Relaxed structures: Cd2Zn4Se3Te3

The amount of Al in Cd2Zn4Se3Te3 was varied, by putting it in place of one Cd atom (site 2 of 2) in cells of 36 and 24 atoms. In each cell the atoms and the lattice relaxed.

Al substituting for Cd (site 2 of 2) in Cd2Zn4Se3Te3 (P3m1), 16.7% Al, relaxed in r2SCAN (VASP):
{"group": "P31m", "cell": {"a": 7.399, "c": 21.003}, "sites": [["Al", "1a", 0, 0, 0.504], ["Cd", "2b", "1/3", "2/3", 0.5034], ["Cd", "3c", 0, 0.3273, 0.3329], ["Se", "1a", 0, 0, 0.2848], ["Se", "1a", 0, 0, 0.6205], ["Se", "2b", "1/3", "2/3", 0.2906], ["Se", "2b", "1/3", "2/3", 0.6293], ["Se", "3c", 0, 0.3061, 0.4621], ["Te", "1a", 0, 0, 0.9586], ["Te", "2b", "1/3", "2/3", 0.9568], ["Te", "3c", 0, 0.3311, 0.7872], ["Te", "3c", 0, 0.3359, 0.1275], ["Zn", "1a", 0, 0, 0.1677], ["Zn", "1a", 0, 0, 0.8327], ["Zn", "2b", "1/3", "2/3", 0.1729], ["Zn", "2b", "1/3", "2/3", 0.8306], ["Zn", "3c", 0, 0.335, 0.0012], ["Zn", "3c", 0, 0.3373, 0.6605]]}

Al substituting for Cd (site 2 of 2) in Cd2Zn4Se3Te3 (P3m1), 16.7% Al, relaxed in PBEsol (VASP):
{"group": "P31m", "cell": {"a": 7.347, "c": 20.87}, "sites": [["Al", "1a", 0, 0, 0.5038], ["Cd", "2b", "1/3", "2/3", 0.5038], ["Cd", "3c", 0, 0.3276, 0.3329], ["Se", "1a", 0, 0, 0.285], ["Se", "1a", 0, 0, 0.6214], ["Se", "2b", "1/3", "2/3", 0.2907], ["Se", "2b", "1/3", "2/3", 0.6295], ["Se", "3c", 0, 0.3093, 0.4617], ["Te", "1a", 0, 0, 0.9589], ["Te", "2b", "1/3", "2/3", 0.9566], ["Te", "3c", 0, 0.3308, 0.7872], ["Te", "3c", 0, 0.336, 0.1274], ["Zn", "1a", 0, 0, 0.1678], ["Zn", "1a", 0, 0, 0.8331], ["Zn", "2b", "1/3", "2/3", 0.1728], ["Zn", "2b", "1/3", "2/3", 0.8303], ["Zn", "3c", 0, 0.3353, 0.0013], ["Zn", "3c", 0, 0.3361, 0.6603]]}

Al substituting for Cd (site 2 of 2) in Cd2Zn4Se3Te3 (P3m1), 25% Al, relaxed in r2SCAN (VASP):
24
Lattice="2.1398 -3.7063 0 2.1398 3.7063 0 0 0 41.515" pbc="T T T"
Zn 2.14 -1.235 0.171
Te 2.14 -1.235 2.832
Zn 2.14 1.235 3.731
Se 2.14 1.235 6.205
Cd 2.14 -1.235 7.114
Se 2.14 -1.235 9.812
Al 2.14 1.235 10.374
Se 2.14 1.235 12.826
Zn 2.14 -1.235 13.504
Te 2.14 -1.235 16.153
Zn 2.14 1.235 17.077
Te 2.14 1.235 19.714
Zn 2.14 -1.235 20.638
Te 2.14 -1.235 23.275
Zn 2.14 1.235 24.197
Se 2.14 1.235 26.645
Cd 2.14 -1.235 27.596
Se 2.14 -1.235 30.243
Cd 2.14 1.235 31.195
Se 2.14 1.235 33.856
Zn 2.14 -1.235 34.535
Te 2.14 -1.235 37.211
Zn 2.14 1.235 38.118
Te 2.14 1.235 40.781

Al substituting for Cd (site 2 of 2) in Cd2Zn4Se3Te3 (P3m1), 25% Al, relaxed in PBEsol (VASP):
24
Lattice="2.1257 -3.6818 0 2.1257 3.6818 0 0 0 41.2244" pbc="T T T"
Zn 2.126 -1.227 0.153
Te 2.126 -1.227 2.794
Zn 2.126 1.227 3.688
Se 2.126 1.227 6.15
Cd 2.126 -1.227 7.052
Se 2.126 -1.227 9.728
Al 2.126 1.227 10.294
Se 2.126 1.227 12.752
Zn 2.126 -1.227 13.416
Te 2.126 -1.227 16.05
Zn 2.126 1.227 16.967
Te 2.126 1.227 19.588
Zn 2.126 -1.227 20.504
Te 2.126 -1.227 23.125
Zn 2.126 1.227 24.038
Se 2.126 1.227 26.475
Cd 2.126 -1.227 27.413
Se 2.126 -1.227 30.041
Cd 2.126 1.227 30.981
Se 2.126 1.227 33.622
Zn 2.126 -1.227 34.29
Te 2.126 -1.227 36.944
Zn 2.126 1.227 37.841
Te 2.126 1.227 40.481
